C2H6I5SeTa (Cmc21)

C2H6I5SeTa was modelled from C2H6Cl5SeTa (Cmc21) by replacing Cl by I.

Method
Structure relaxed by r2SCAN+D3(BJ) in our DFT code. Also run on that structure: the hybrid HSE06+D3(BJ) (our DFT code).

Computing times, on virtual CPUs of a shared AMD EPYC server
Method | k-points | One run
r2SCAN+D3(BJ) (our DFT code) | 4×4×2 | 1.8 min on 2 CPUs
r2SCAN+D3(BJ) (VASP) | 4×4×2 | not given
r2SCAN+rVV10 (VASP) | 4×4×2 | not given
MS1 (VASP) | 4×4×2 | not given
ωB97X (VASP) | 2×2×1 | not given
HSE06+D3(BJ) (our DFT code) | 3×3×2 | 2 min on 6 CPUs
One run is the wall time to compute the 30-atom cell from scratch, at fixed geometry with those k-points, plus any analysis of its bands, orbitals and charges, which differs between methods. Semilocal runs correct the energies, forces and stresses of HSE06+D3(BJ) (our DFT code) for a coarse k-mesh, and a single run's time leaves them out.

Spin-orbit coupling is left out of the properties listed below, though the crystal holds I. The formation energy's elemental references include diamond-cubic C and the I2 molecule. The HSE06+D3(BJ) k-mesh is coarse, which can put its gap about 0.05 eV off.

Structure
{"space_group": "Cmc21 (No. 36)", "abc_angstrom": [9.171, 12.949, 12.527], "angles": [90, 90, 90], "sites": [["H", "8b", 0.1516, 0.3836, 0.0441], ["H", "8b", 0.2408, 0.0608, 0.4395], ["H", "8b", 0.3588, 0.0197, 0.0163], ["C", "8b", 0.3431, 0.057, 0.4828], ["I", "4a", 0, 0.0084, 0.7701], ["I", "8b", 0.2059, 0.272, 0.3227], ["I", "4a", 0, 0.1751, 0.0356], ["I", "4a", 0, 0.7168, 0.1175], ["Se", "4a", 0, 0.5784, 0.3801], ["Ta", "4a", 0, 0.2077, 0.8217]]}

Properties
Band gap (eV): r2SCAN+D3(BJ) gives 1.44, HSE06+D3(BJ) gives 1.98
Formation energy (eV/atom): r2SCAN+D3(BJ) gives −0.438
Volume per atom (Å³): r2SCAN+D3(BJ) gives 24.80
Harmonic-mean electron mass (m_e): HSE06+D3(BJ) gives 1.816

In r2SCAN+D3(BJ) the gap is direct; the valence edge is mainly I p; the conduction edge is mainly Ta d. ωB97X typically makes a semiconductor's gap 4.2 eV too wide. The hybrid ωB97X in the program VASP disagrees on the band gap, giving 6.39 eV.

Stability
At 0 K, rVV10 in our DFT code finds a vibration that is very soft or unstable.